Relaxed structures from a DFT study of Zn on Si's site in Si2ON2 (Cmc21)

They can include metastable forms and reference structures, such as a clean host or a free molecule. Learned potentials proposed many of the starting structures, and made any amorphous part.

A periodic cell (N32O16Si31Zn, charge -2), relaxed in r2SCAN:
80
Lattice="8.8846 -5.5009 0 -8.8846 -5.5009 0 0 -5.5009 -9.712" pbc="T T T"
Si -2.956 -12.908 -9.707
Si -1.577 -10.17 -9.697
Si 7.275 -10.088 -9.657
Si -2.844 -7.378 -9.706
O 4.496 -12.426 -9.553
O -4.511 -12.506 -9.52
O 0.008 -9.878 -9.458
O -0.215 -15.004 -9.257
N -1.982 -11.682 -8.951
N 1.945 -11.726 -8.973
N 2.571 -9.014 -8.978
N 6.148 -8.942 -8.963
N 6.981 -11.663 -8.941
N -6.1 -8.896 -8.936
N -2.5 -8.911 -8.943
N 1.795 -6.385 -8.937
Si 1.585 -11.877 -7.302
Si -1.563 -11.837 -7.289
Si -5.94 -9.096 -7.308
Si -2.846 -9.068 -7.259
Si 2.844 -9.098 -7.283
Si 5.949 -9.067 -7.27
Si -1.556 -6.293 -7.27
Si 1.556 -6.345 -7.31
O 0.001 -12.187 -7.056
O -4.38 -9.419 -6.888
O 4.403 -9.398 -6.915
O -0.014 -6.597 -6.895
N -2.504 -13.059 -6.524
N 2.516 -13.097 -6.531
N 1.923 -10.353 -6.55
N -6.885 -10.343 -6.548
N -1.89 -10.311 -6.531
N 6.894 -10.298 -6.518
N -2.482 -7.55 -6.518
N 2.468 -7.596 -6.529
Si -1.539 -10.164 -4.851
Si 1.602 -10.204 -4.858
Si -6.017 -7.464 -4.872
Si 2.879 -7.444 -4.881
Si -1.57 -4.661 -4.86
Si 1.595 -4.705 -4.892
Si -2.865 -7.417 -4.848
Si 6.023 -7.405 -4.849
O 0.029 -9.842 -4.609
O -4.442 -7.127 -4.599
O 4.45 -7.076 -4.627
O 0.014 -4.37 -4.648
N 1.917 -11.748 -4.163
N 2.561 -8.957 -4.155
N -1.947 -11.661 -4.092
N -6.379 -8.972 -4.113
N -2.46 -8.919 -4.092
N 6.419 -8.909 -4.09
N -1.962 -6.162 -4.086
N 1.948 -6.21 -4.113
Si 2.865 -9.111 -2.454
Si -7.31 -6.331 -2.463
Si -2.86 -9.083 -2.419
Si 1.592 -6.359 -2.434
Si -1.573 -6.329 -2.414
Si 7.332 -6.316 -2.411
Si -2.857 -3.564 -2.417
Si 2.863 -3.593 -2.436
O -0.001 -12.215 -2.237
O -4.437 -9.412 -2.217
O 4.464 -9.39 -2.203
O 0.002 -6.655 -2.205
N 1.899 -10.321 -1.89
N -6.405 -7.599 -1.696
N -2.512 -7.563 -1.662
N 2.532 -7.578 -1.694
N 6.42 -7.569 -1.662
N -1.938 -4.815 -1.661
N 1.945 -4.843 -1.682
N -1.946 -10.317 -1.649
Si 2.943 -7.444 -0.005
Si 1.594 -4.715 0
Zn -7.384 -4.627 -0.017
Si 2.8 -1.938 0.001

A periodic cell (N32O16Si31Zn, atomic moments summing to 1.5 μB), relaxed in r2SCAN:
80
Lattice="8.8846 -5.5009 0 -8.8846 -5.5009 0 0 -5.5009 -9.712" pbc="T T T"
Si -2.919 -12.895 -9.71
Si -1.578 -10.171 -9.7
Si 7.262 -10.104 -9.666
Si -2.838 -7.397 -9.708
O -4.49 -12.53 -9.5
O 4.482 -12.512 -9.523
O 0.002 -9.87 -9.456
O -0.2 -15.024 -9.234
N 1.947 -11.712 -8.972
N 6.963 -11.66 -8.95
N 2.514 -8.985 -8.972
N 6.207 -8.925 -8.956
N -1.976 -11.674 -8.945
N -6.165 -8.906 -8.944
N -2.49 -8.914 -8.947
N 1.857 -6.356 -8.94
Si 1.572 -11.869 -7.296
Si -1.571 -11.832 -7.28
Si -5.957 -9.089 -7.281
Si -2.838 -9.066 -7.267
Si 2.844 -9.1 -7.278
Si 5.965 -9.063 -7.261
Si -1.576 -6.296 -7.275
Si 1.557 -6.35 -7.272
O -0.003 -12.187 -7.061
O -4.394 -9.424 -6.97
O 4.406 -9.409 -6.977
O -0.015 -6.624 -6.972
N -6.903 -10.338 -6.553
N 1.918 -10.346 -6.551
N -2.514 -13.055 -6.519
N 2.513 -13.089 -6.535
N -1.9 -10.307 -6.526
N 6.907 -10.297 -6.521
N 2.476 -7.596 -6.523
N -2.494 -7.549 -6.522
Si 1.575 -10.205 -4.874
Si -6.002 -7.455 -4.877
Si 2.874 -7.438 -4.867
Si -1.567 -4.658 -4.859
Si 1.586 -4.694 -4.881
Si -1.558 -10.16 -4.847
Si -2.863 -7.407 -4.849
Si 6.021 -7.407 -4.843
O 0.016 -9.848 -4.584
O -4.44 -7.103 -4.597
O 4.442 -7.107 -4.603
O 0.016 -4.353 -4.644
N 1.913 -11.742 -4.167
N -1.955 -11.659 -4.087
N -6.364 -8.968 -4.119
N 2.525 -8.963 -4.134
N -2.475 -8.914 -4.093
N 6.417 -8.911 -4.089
N -1.947 -6.161 -4.092
N 1.941 -6.205 -4.113
Si 2.921 -9.078 -2.469
Si -7.315 -6.389 -2.496
Si -2.858 -9.068 -2.421
Si 1.573 -6.353 -2.441
Si -1.571 -6.326 -2.421
Si 7.313 -6.302 -2.414
Si -2.832 -3.566 -2.419
Si 2.882 -3.611 -2.449
O 0.001 -12.145 -2.202
O -4.43 -9.413 -2.188
O 4.478 -9.398 -2.179
O 0 -6.669 -2.19
N 1.995 -10.368 -1.839
N -6.396 -7.601 -1.698
N -2.513 -7.553 -1.664
N 2.507 -7.591 -1.69
N 6.421 -7.563 -1.664
N -1.927 -4.814 -1.663
N 1.948 -4.842 -1.686
N -1.933 -10.299 -1.649
Si 2.92 -7.42 -0.014
Si 1.565 -4.71 -0.015
Zn -7.433 -4.648 -0.03
Si 2.853 -1.963 -0.019

A periodic cell (N32O16Si31Zn, charge +2), relaxed in r2SCAN:
80
Lattice="8.8846 -5.5009 0 -8.8846 -5.5009 0 0 -5.5009 -9.712" pbc="T T T"
Si -2.872 -12.878 -9.708
O 4.413 -12.479 -9.659
Si 1.506 -10.074 -9.627
Si 7.277 -10.098 -9.631
O -0.043 -9.728 -9.602
O -4.44 -12.481 -9.497
O -0.133 -15.166 -9.14
N -2.644 -14.396 -8.959
N -1.929 -11.636 -8.971
N -2.553 -8.879 -8.979
N 1.924 -11.61 -8.939
N 6.863 -11.627 -8.946
N 2.442 -8.814 -8.911
N -6.161 -10.251 -8.83
N -6.591 -11.42 -8.711
Si 1.587 -11.899 -7.278
Si -1.555 -11.798 -7.293
Si -2.868 -9.067 -7.295
Si 5.999 -9.029 -7.266
Si -1.625 -6.301 -7.297
Si -6.034 -9.327 -7.185
Si 2.869 -9.096 -7.24
O -0.039 -6.732 -7.187
O 0.01 -12.173 -7.068
O -4.436 -9.509 -7.062
Si 1.509 -6.375 -7.104
O 4.435 -9.382 -6.996
N -6.414 -7.737 -6.622
N -2.513 -13.011 -6.534
N 1.986 -10.39 -6.536
N -1.887 -10.27 -6.547
N 6.958 -10.281 -6.531
N 2.471 -7.608 -6.466
N -2.544 -7.547 -6.541
N 1.863 -4.907 -6.351
Si 1.626 -10.239 -4.856
Si -1.504 -10.132 -4.869
Si -6.039 -7.555 -4.904
Si -2.893 -7.426 -4.865
Si 6.03 -7.346 -4.854
Si 2.919 -7.463 -4.816
Si -1.624 -4.641 -4.846
Si 1.498 -4.74 -4.718
O 0.074 -9.822 -4.603
O -4.485 -7.214 -4.64
O 4.452 -7 -4.587
O -0.052 -4.394 -4.461
N 1.903 -11.822 -4.202
N -1.901 -11.627 -4.098
N 2.622 -9.005 -4.136
N -2.428 -8.899 -4.098
N 6.368 -8.871 -4.118
N -2.039 -6.143 -4.107
N -6.383 -9.042 -4.035
N 1.889 -6.286 -4.049
Si 2.953 -9.197 -2.467
Si -7.29 -6.422 -2.505
Si -2.78 -9.063 -2.426
Si 1.443 -6.471 -2.45
Si -1.684 -6.273 -2.441
Si 7.384 -6.278 -2.428
Si 2.988 -3.679 -2.398
Si -2.833 -3.485 -2.444
O -4.34 -9.493 -2.166
O -8.847 -6.717 -2.189
O 4.498 -9.247 -2.106
O -0.105 -6.603 -2.14
N 2.043 -10.448 -1.865
N -1.79 -10.245 -1.651
N -6.405 -7.69 -1.671
N -2.539 -7.535 -1.671
N 6.435 -7.495 -1.687
N -1.988 -4.769 -1.693
N 2.299 -7.734 -1.611
N 2.227 -5.097 -1.498
Zn 0.948 -9.35 -0.823
Si 2.961 -6.633 -0.453
Si 2.931 -1.889 -0.054
Si -1.631 -4.621 -0.029
Si -2.864 -1.864 -0.041

A periodic cell (N32O16Si31Zn, charge +4), relaxed in r2SCAN:
80
Lattice="8.8846 -5.5009 0 -8.8846 -5.5009 0 0 -5.5009 -9.712" pbc="T T T"
Si 2.893 -12.878 -9.71
Si 1.571 -10.119 -9.672
O -0.072 -15.411 -9.598
N -6.447 -10.145 -9.608
O -4.377 -12.48 -9.533
O 0.007 -9.789 -9.465
O 4.451 -12.673 -9.431
N 7.022 -11.76 -9.075
N -2.631 -14.468 -9.001
N -1.849 -11.744 -8.987
N -6.707 -11.378 -8.961
N -2.503 -8.997 -8.992
N 1.962 -11.67 -8.941
N -6.282 -9.09 -8.916
N 2.449 -8.785 -8.936
Si -1.559 -6.32 -7.353
Si -1.536 -11.878 -7.301
Si 1.561 -11.766 -7.263
Si -2.791 -9.116 -7.307
Si 5.966 -9.086 -7.315
Si 2.847 -8.985 -7.26
O 0.086 -6.54 -7.331
Si 1.645 -6.139 -7.226
Si -5.935 -9.034 -7.133
O 0.034 -12.202 -6.996
O -4.389 -9.405 -7.022
O 4.393 -9.362 -7.002
N -2.511 -13.091 -6.561
N -1.888 -10.357 -6.562
N 6.898 -10.35 -6.586
N -2.399 -7.596 -6.579
N 2.571 -12.987 -6.548
N 1.896 -10.23 -6.533
N 2.516 -7.428 -6.541
N -6.931 -10.183 -6.4
Si -1.55 -10.206 -4.891
Si 1.538 -10.073 -4.858
Si -2.793 -7.462 -4.907
Si 6.005 -7.448 -4.898
Si -5.933 -7.265 -4.905
Si 2.883 -7.247 -4.886
Si -1.662 -4.697 -4.903
Si 1.447 -4.537 -4.763
O -0.008 -9.818 -4.553
O -4.381 -7.157 -4.631
O 4.449 -7.04 -4.554
O -0.112 -4.278 -4.605
N -1.893 -11.743 -4.16
N -2.486 -8.972 -4.165
N 1.98 -11.571 -4.114
N 6.284 -8.979 -4.138
N 2.483 -8.804 -4.143
N -1.918 -6.213 -4.137
N 1.98 -6.022 -4.057
N -6.719 -8.611 -3.905
Si -7.468 -7.076 -2.882
Si 3.125 -8.762 -2.617
Si -2.85 -9.092 -2.506
Si -1.557 -6.371 -2.464
Si 7.198 -6.36 -2.487
Si -2.844 -3.658 -2.455
Si 1.546 -6.272 -2.41
O -4.444 -9.399 -2.327
Si 2.901 -3.582 -2.344
O 0.018 -6.67 -2.186
O -4.458 -4.013 -2.153
O -0.015 -1.248 -2.162
N -2.033 -10.38 -1.736
N -2.467 -7.616 -1.712
N 6.34 -7.629 -1.716
N 2.518 -7.548 -1.664
N -1.921 -4.867 -1.696
N -6.41 -7.54 -1.633
N 1.961 -4.801 -1.62
Si 7.247 -4.61 -0.072
Zn 0.225 -0.817 -0.074
Si -2.819 -7.433 -0.042
Si -5.907 -7.346 -0.023
Si -1.548 -4.724 -0.021
Si -2.868 -2.005 -0.034

A periodic cell (N32O16Si31Zn, charge -1, atomic moments summing to 0.8 μB), relaxed in r2SCAN:
80
Lattice="8.8846 -5.5009 0 -8.8846 -5.5009 0 0 -5.5009 -9.712" pbc="T T T"
Si -2.94 -12.897 -9.703
Si -1.57 -10.167 -9.694
Si -2.844 -7.389 -9.702
Si 7.274 -10.107 -9.65
O -4.507 -12.53 -9.502
O 4.488 -12.463 -9.542
O 0.013 -9.871 -9.458
O -0.193 -15.045 -9.201
N 1.936 -11.734 -8.98
N 2.569 -9.025 -8.985
N -6.141 -8.907 -8.954
N 6.203 -8.927 -8.951
N -1.979 -11.675 -8.944
N 6.97 -11.666 -8.937
N -2.493 -8.912 -8.942
N 1.809 -6.382 -8.945
Si 1.578 -11.883 -7.307
Si -1.566 -11.831 -7.28
Si -5.958 -9.106 -7.31
Si -2.85 -9.069 -7.261
Si 2.852 -9.109 -7.293
Si 5.964 -9.063 -7.257
Si 1.541 -6.359 -7.302
Si -1.572 -6.3 -7.262
O -0.002 -12.187 -7.053
O -4.394 -9.429 -6.935
O 4.412 -9.4 -6.94
O -0.024 -6.617 -6.914
N -6.9 -10.352 -6.558
N 1.93 -10.36 -6.557
N -2.505 -13.054 -6.517
N 2.511 -13.105 -6.539
N -1.897 -10.307 -6.524
N 6.902 -10.299 -6.514
N -2.498 -7.553 -6.515
N 2.467 -7.605 -6.538
Si 1.593 -10.215 -4.876
Si -6.008 -7.472 -4.88
Si 2.873 -7.449 -4.884
Si -1.566 -4.66 -4.856
Si 1.59 -4.709 -4.895
Si -1.547 -10.162 -4.846
Si -2.864 -7.414 -4.843
Si 6.021 -7.404 -4.842
O 0.028 -9.86 -4.595
O -4.442 -7.125 -4.595
O 4.442 -7.1 -4.62
O 0.017 -4.366 -4.642
N 1.922 -11.752 -4.165
N -1.957 -11.656 -4.082
N -6.369 -8.981 -4.12
N 2.541 -8.968 -4.147
N -2.457 -8.914 -4.083
N 6.425 -8.906 -4.086
N -1.959 -6.16 -4.085
N 1.94 -6.217 -4.12
Si 2.903 -9.095 -2.465
Si -7.302 -6.371 -2.48
Si -2.853 -9.075 -2.412
Si 1.581 -6.364 -2.444
Si -1.573 -6.327 -2.415
Si 7.326 -6.307 -2.409
Si -2.835 -3.563 -2.416
Si 2.878 -3.615 -2.446
O 0.006 -12.172 -2.223
O -4.427 -9.422 -2.204
O 4.479 -9.392 -2.195
O 0 -6.672 -2.2
N 1.971 -10.356 -1.852
N -6.401 -7.613 -1.695
N -2.514 -7.556 -1.657
N 2.52 -7.591 -1.698
N 6.427 -7.564 -1.657
N 1.948 -4.852 -1.691
N -1.926 -4.813 -1.658
N -1.925 -10.304 -1.639
Si 2.932 -7.44 -0.013
Si 1.588 -4.723 -0.01
Zn -7.405 -4.649 -0.024
Si 2.815 -1.965 -0.002

A periodic cell (N32O16Si31Zn, charge +1, atomic moments summing to 2.1 μB), relaxed in r2SCAN:
80
Lattice="8.8846 -5.5009 0 -8.8846 -5.5009 0 0 -5.5009 -9.712" pbc="T T T"
Si -2.913 -12.898 -9.71
Si -1.572 -10.186 -9.705
Si 7.237 -10.105 -9.68
O 4.497 -12.554 -9.516
O -4.492 -12.512 -9.489
O 0.003 -9.87 -9.453
O -0.23 -15 -9.264
N 1.943 -11.719 -8.968
N 6.96 -11.663 -8.964
N 2.515 -8.986 -8.97
N -2.479 -8.926 -8.956
N 6.183 -8.933 -8.961
N 2.628 -14.355 -8.904
N -1.968 -11.685 -8.945
N 1.926 -6.315 -8.92
Si 1.567 -11.86 -7.285
Si -1.568 -11.842 -7.278
Si -2.817 -9.074 -7.278
Si 2.85 -9.105 -7.275
Si 5.963 -9.069 -7.262
Si -1.583 -6.297 -7.29
Si -5.951 -9.083 -7.215
Si 1.568 -6.353 -7.225
O 0.002 -12.195 -7.054
O -4.392 -9.44 -7.031
O 4.405 -9.421 -6.973
O -0.005 -6.639 -7.041
N -2.515 -13.063 -6.522
N 2.516 -13.081 -6.527
N -6.904 -10.334 -6.535
N -1.896 -10.315 -6.528
N 1.913 -10.339 -6.546
N 6.912 -10.304 -6.528
N -2.486 -7.556 -6.532
N 2.494 -7.592 -6.518
Si 1.572 -10.195 -4.869
Si -5.998 -7.439 -4.862
Si -2.857 -7.416 -4.856
Si 2.889 -7.429 -4.86
Si -1.577 -4.666 -4.862
Si 1.57 -4.684 -4.858
Si -1.555 -10.166 -4.848
Si 6.026 -7.412 -4.846
O 0.017 -9.843 -4.574
O -4.435 -7.101 -4.606
O 4.45 -7.097 -4.594
O 0.003 -4.348 -4.642
N 1.911 -11.732 -4.157
N -1.94 -11.67 -4.093
N -6.373 -8.955 -4.116
N 2.529 -8.952 -4.133
N -2.487 -8.925 -4.1
N 6.401 -8.923 -4.094
N -1.939 -6.174 -4.1
N 1.94 -6.201 -4.115
Si 2.941 -9.06 -2.486
Si -7.321 -6.392 -2.498
Si -2.867 -9.07 -2.429
Si 1.56 -6.353 -2.447
Si -1.574 -6.337 -2.426
Si 7.304 -6.301 -2.42
Si -2.824 -3.579 -2.422
Si 2.879 -3.62 -2.45
O 0.002 -12.109 -2.177
O -4.44 -9.405 -2.181
O 4.48 -9.408 -2.156
O -0.003 -6.681 -2.185
N 2.021 -10.363 -1.826
N -1.96 -10.308 -1.655
N -6.409 -7.602 -1.692
N -2.523 -7.557 -1.666
N 2.517 -7.585 -1.694
N 6.426 -7.573 -1.672
N -1.922 -4.825 -1.666
N 1.945 -4.848 -1.682
Zn 1.416 -10.119 -0.04
Si 2.939 -7.359 -0.04
Si 1.557 -4.708 -0.015
Si 2.882 -2.002 -0.03
Si -2.813 -1.913 -0.005

A periodic cell (N32O16Si31Zn, charge +3, atomic moments summing to 0.7 μB), relaxed in r2SCAN:
80
Lattice="8.8846 -5.5009 0 -8.8846 -5.5009 0 0 -5.5009 -9.712" pbc="T T T"
Si 2.883 -12.926 -9.666
N -6.327 -10.157 -9.662
Si 1.575 -10.13 -9.656
O -0.156 -15.271 -9.607
O 4.456 -12.608 -9.467
O -4.391 -12.475 -9.548
O 0.003 -9.808 -9.456
N 7.016 -11.745 -9.063
N -1.86 -11.751 -8.991
N -6.743 -11.416 -8.983
N -2.52 -8.997 -8.995
N 6.189 -8.971 -9
N 1.971 -11.664 -8.927
N -6.298 -9.024 -8.897
N 2.455 -8.798 -8.931
Si -1.552 -6.321 -7.354
Si -1.539 -11.883 -7.306
Si 1.563 -11.774 -7.261
Si -2.807 -9.116 -7.305
Si 5.945 -9.091 -7.309
Si 2.836 -8.988 -7.253
Si 1.637 -6.141 -7.25
Si -5.93 -9.037 -7.195
O 0.073 -6.53 -7.237
O 0.03 -12.204 -6.99
O -4.38 -9.4 -6.951
O 4.379 -9.37 -6.972
N -2.516 -13.094 -6.563
N 2.577 -12.99 -6.552
N -1.882 -10.358 -6.569
N 6.887 -10.348 -6.586
N -2.402 -7.596 -6.582
N 1.888 -10.233 -6.52
N 2.505 -7.437 -6.532
N -6.907 -10.193 -6.412
Si -1.546 -10.216 -4.897
Si -2.791 -7.468 -4.914
Si 6.004 -7.456 -4.896
Si -5.924 -7.279 -4.919
Si 2.877 -7.262 -4.875
Si -1.646 -4.705 -4.909
Si 1.546 -10.084 -4.844
Si 1.469 -4.554 -4.785
O -4.374 -7.166 -4.614
O 4.451 -7.06 -4.56
O -0.095 -4.292 -4.619
O -0.005 -9.844 -4.538
N -1.891 -11.752 -4.16
N -2.477 -8.978 -4.171
N 2.004 -11.583 -4.113
N 6.304 -8.986 -4.143
N 2.47 -8.81 -4.115
N -1.911 -6.22 -4.141
N 1.994 -6.025 -4.043
N -6.718 -8.62 -3.909
Si -7.447 -7.095 -2.889
Si 3.092 -8.799 -2.565
Si -2.86 -9.101 -2.517
Si -1.557 -6.379 -2.465
Si 7.212 -6.362 -2.484
Si -2.831 -3.656 -2.461
O -4.45 -9.436 -2.361
Si 1.554 -6.287 -2.394
Si 2.897 -3.602 -2.339
O 0.009 -12.199 -2.175
O 0.018 -6.684 -2.2
O -4.442 -4.004 -2.182
N -2.056 -10.39 -1.737
N -2.483 -7.623 -1.719
N 6.371 -7.638 -1.713
N -1.917 -4.872 -1.697
N -6.401 -7.563 -1.637
N 2.513 -7.554 -1.641
N 1.95 -4.806 -1.611
Zn 0.359 -0.55 -0.199
Si 7.184 -4.612 -0.064
Si -2.845 -7.433 -0.044
Si -1.552 -4.723 -0.015
Si -2.873 -1.988 -0.03
Si 2.955 -1.838 -0.006

A periodic cell (N64O32Si63Zn, charge -2), relaxed in r2SCAN:
160
Lattice="-8.8846 0 9.712 8.8846 0 9.712 -8.8846 11.0019 0" pbc="T T T"
N -6.309 7.491 0.732
Si -2.942 1.931 2.429
Si -1.576 4.669 2.418
Si -6.013 7.424 2.42
Si -10.455 10.205 2.424
Si -7.324 10.164 2.399
O -4.439 7.1 2.706
O -8.905 9.897 2.775
N -1.998 0.7 3.181
N 1.981 0.67 3.17
N -2.518 3.441 3.173
N -6.943 6.18 3.176
N -6.411 8.907 3.201
Si -1.581 0.843 4.839
Si 1.576 0.818 4.82
Si -6.01 3.583 4.833
Si -2.873 3.593 4.848
Si -1.57 6.339 4.849
Si -11.76 9.093 4.847
Si -7.313 6.323 4.851
Si -6.029 9.069 4.852
O -0.002 1.146 5.073
O -4.44 3.947 5.078
O -8.887 6.657 5.097
O -4.454 9.395 5.113
N -6.341 2.07 5.547
N -2.489 2.09 5.608
N 2.484 2.059 5.613
N -6.95 4.813 5.599
N -1.941 4.831 5.605
N -6.39 7.559 5.615
N -2.495 7.579 5.61
N -10.846 10.339 5.61
N -6.95 10.316 5.61
Si -6.038 1.905 7.255
Si -2.878 1.938 7.279
Si 2.857 1.914 7.278
Si -7.305 4.653 7.283
Si -1.571 4.684 7.278
Si 1.572 4.672 7.275
Si -11.758 7.43 7.281
Si -6.024 7.415 7.285
Si -2.874 7.436 7.286
Si -10.472 10.187 7.282
Si -7.323 10.173 7.276
Si -1.569 10.186 7.297
O -4.44 1.627 7.503
O 4.431 1.597 7.518
O -8.891 4.352 7.514
O -0.001 4.359 7.52
O -4.447 7.099 7.525
O -8.898 9.855 7.524
N -7.006 0.694 7.812
N -1.952 0.694 8.041
N 1.928 0.678 8.04
N -6.358 3.44 8.018
N -2.467 3.435 8.038
N 2.474 3.418 8.033
N -10.832 6.189 8.04
N -6.959 6.181 8.03
N -1.942 6.194 8.037
N 1.95 6.172 8.026
N -11.387 8.938 8.038
N -6.396 8.932 8.033
N -2.521 8.946 8.039
Si -1.602 0.847 9.719
Si 1.556 0.827 9.713
Zn -7.389 0.882 9.69
Si -5.952 3.579 9.708
Si -2.865 3.621 9.703
Si 2.833 3.583 9.707
Si 5.942 3.591 9.713
Si -10.471 6.326 9.716
Si -7.321 6.309 9.706
Si -1.556 6.349 9.709
Si 1.581 6.323 9.701
Si -14.943 9.064 9.713
Si -11.781 9.087 9.71
Si -6.028 9.076 9.707
Si -2.874 9.098 9.715
Si 7.261 0.903 9.758
O 4.382 4.013 9.925
O -4.396 4.103 9.861
O 0.013 6.698 9.938
O -13.347 9.393 9.931
O -0.019 1.162 9.961
O -8.896 6.644 9.96
O -4.457 9.4 9.959
O -9.11 1.465 10.178
N 6.132 2.053 10.446
N 1.866 4.792 10.45
N -6.397 7.563 10.449
N -6.131 2.138 10.499
N -2.534 2.095 10.475
N 2.5 2.062 10.464
N -10.858 4.814 10.464
N -6.934 4.817 10.455
N -1.894 4.83 10.465
N -11.388 7.578 10.47
N -2.498 7.579 10.462
N -15.915 10.141 10.493
N -10.853 10.334 10.468
N -6.961 10.315 10.458
N -1.963 10.337 10.469
Si -5.966 1.926 12.124
Si -7.306 4.644 12.121
Si -1.572 4.69 12.146
Si 1.553 4.68 12.134
Si -11.759 7.432 12.145
Si -6.019 7.405 12.118
Si -2.871 7.44 12.134
Si -10.464 10.183 12.138
Si -7.326 10.164 12.136
Si -2.875 1.936 12.163
Si 2.833 1.921 12.151
O -8.89 4.359 12.378
O -0.01 4.355 12.426
O -4.442 7.09 12.365
O -8.897 9.812 12.361
O -4.407 1.6 12.547
O 4.387 1.6 12.479
N -1.907 0.7 12.889
N 1.893 0.68 12.879
N -6.392 3.429 12.916
N 2.487 3.448 12.872
N -2.499 3.455 12.901
N -10.823 6.19 12.887
N -6.944 6.169 12.878
N -1.946 6.2 12.896
N -11.394 8.947 12.898
N -6.379 8.92 12.861
N -2.509 8.949 12.887
Si -6.025 9.059 14.54
Si -1.563 0.839 14.574
Si 1.576 0.816 14.579
Si -6.023 3.566 14.569
Si -2.879 3.586 14.575
Si -7.307 6.315 14.55
Si -1.575 6.339 14.57
Si -11.763 9.094 14.575
O 0.004 1.169 14.82
O -4.451 3.903 14.834
O -8.879 6.655 14.802
O -4.452 9.396 14.796
N -6.991 10.261 15.249
N -2.494 2.08 15.327
N -6.949 4.81 15.318
N -1.957 4.833 15.329
N -6.369 7.543 15.298
N -2.494 7.585 15.322
N -10.846 10.338 15.328
Si -2.872 1.92 17.003
Si -1.58 4.672 17.004
Si -6.017 7.428 16.983
Si -7.326 10.18 16.961
O -4.441 7.087 17.221
O -8.901 9.782 17.193
N -6.393 8.921 17.727
N -1.96 0.685 17.767
N -2.53 3.443 17.754

A periodic cell (N64O32Si63Zn, charge +2), relaxed in r2SCAN:
160
Lattice="-8.8846 0 9.712 8.8846 0 9.712 -8.8846 11.0019 0" pbc="T T T"
N -6.432 7.639 0.775
Si -1.568 4.65 2.422
Si -6.016 7.387 2.443
Si -2.898 1.905 2.454
O -8.887 9.757 2.521
Si -7.336 10.096 2.629
O -4.444 7.072 2.654
N -1.911 0.671 3.186
N -2.5 3.422 3.182
N -6.948 6.147 3.187
N -6.396 8.849 3.285
N 1.903 0.556 3.389
Si -5.969 3.531 4.806
Si -1.538 6.313 4.844
Si -1.58 0.803 4.869
Si -2.854 3.58 4.856
Si -7.321 6.272 4.857
Si 1.542 0.736 5.033
Si -5.997 8.988 4.96
O -4.427 3.94 5.108
O -8.881 6.6 5.149
O -0.018 1.091 5.228
O -4.431 9.333 5.168
N -6.284 2.009 5.533
N -2.494 2.062 5.598
N -6.968 4.734 5.579
N -1.91 4.809 5.604
N -2.45 7.557 5.613
N -10.835 10.294 5.618
N 2.512 1.989 5.667
N -6.363 7.446 5.686
N -6.951 10.203 5.711
Si -5.921 1.803 7.194
Si -7.403 4.531 7.189
Si -2.798 1.925 7.276
Si 2.901 1.852 7.338
Si 1.613 4.615 7.286
Si -1.509 4.671 7.268
Si -5.919 7.308 7.336
Si -11.771 7.424 7.277
Si -2.792 7.413 7.286
Si -10.451 10.153 7.288
Si -1.557 10.174 7.305
Si -7.321 10.066 7.372
O 0.044 4.309 7.526
O -8.951 4.364 7.533
O 4.472 1.515 7.552
O -4.371 1.664 7.559
O -4.357 7.026 7.569
O -8.897 9.784 7.59
N -6.901 0.627 7.835
N -1.909 0.669 8.037
N -6.519 3.28 8.03
N -2.419 3.427 8.023
N 1.964 6.141 8.042
N -10.882 6.165 8.033
N -1.87 6.176 8.037
N -11.384 8.92 8.04
N -2.506 8.936 8.04
N 1.975 0.59 8.08
N 2.52 3.374 8.058
N -6.436 8.763 8.101
N -6.65 5.863 8.198
Zn -7.929 1.727 8.92
Si -5.881 4.329 9.231
Si -1.556 0.823 9.712
Si 1.58 0.789 9.743
Si -2.81 3.584 9.672
Si 2.865 3.561 9.731
Si 5.96 3.572 9.73
O -4.421 4.008 9.746
Si -10.509 6.304 9.696
Si -1.547 6.327 9.718
Si 1.572 6.325 9.709
Si -14.817 9.061 9.652
Si -11.705 9.07 9.714
Si -2.884 9.061 9.712
Si 7.251 0.856 9.785
Si -7.367 6.317 9.792
O -8.914 6.665 9.82
Si -6.029 9.017 9.757
O -13.284 9.407 9.949
O 0.012 1.154 9.978
O 4.412 3.98 9.974
O 0.015 6.664 9.983
O -4.464 9.343 9.958
O -9.035 1.296 10.26
N -2.526 2.068 10.447
N 2.529 2.032 10.474
N 6.215 2.048 10.473
N -10.821 4.794 10.458
N -6.955 4.769 10.467
N -1.933 4.815 10.471
N 1.933 4.817 10.466
N -6.389 7.5 10.505
N -11.375 7.561 10.476
N -2.491 7.555 10.463
N -10.808 10.317 10.476
N -6.967 10.259 10.478
N -2.005 10.319 10.472
N -6.121 0.72 10.607
N -15.43 10.544 10.73
Si -2.845 1.897 12.131
Si 2.876 1.872 12.15
Si -7.288 4.556 12.143
Si 1.562 4.637 12.132
Si -1.567 4.652 12.145
Si -2.845 7.404 12.139
Si -1.596 10.161 12.121
Si -5.984 7.342 12.17
Si -11.749 7.411 12.15
Si -7.319 10.109 12.155
Si -10.446 10.155 12.153
Si -6.02 1.655 12.27
O -4.422 1.49 12.361
O -8.873 4.31 12.351
O -0.003 4.299 12.395
O -4.41 7.039 12.383
O -8.889 9.779 12.408
O 4.434 1.551 12.482
N -6.412 3.244 12.836
N 1.93 0.63 12.877
N -1.905 0.677 12.895
N -2.52 3.413 12.88
N 2.512 3.406 12.864
N -6.876 6.057 12.898
N -10.808 6.17 12.885
N -1.909 6.17 12.895
N -11.408 8.932 12.902
N -6.382 8.853 12.883
N -2.493 8.917 12.897
Si -1.538 0.822 14.577
Si 1.592 0.771 14.556
Si -6.03 3.467 14.556
Si -2.882 3.542 14.556
Si -7.281 6.247 14.564
Si -1.579 6.31 14.573
Si -6.015 9.012 14.55
Si -11.731 9.067 14.588
Si -2.878 9.061 14.568
O 0.033 1.161 14.837
O -4.466 3.821 14.758
O -8.845 6.61 14.783
O -4.452 9.373 14.812
N -2.482 2.053 15.332
N -6.93 4.729 15.309
N -1.987 4.801 15.316
N -6.361 7.497 15.312
N -2.5 7.553 15.321
N -6.99 10.222 15.258
N -10.818 10.322 15.338
Si -7.33 10.134 16.945
Si -2.855 1.893 17.008
Si -1.666 4.665 16.991
Si -6.018 7.382 16.986
O -4.449 7.101 17.257
O -8.886 9.794 17.256
N -6.401 8.906 17.742
N -1.87 0.701 17.778
N -2.538 3.414 17.765
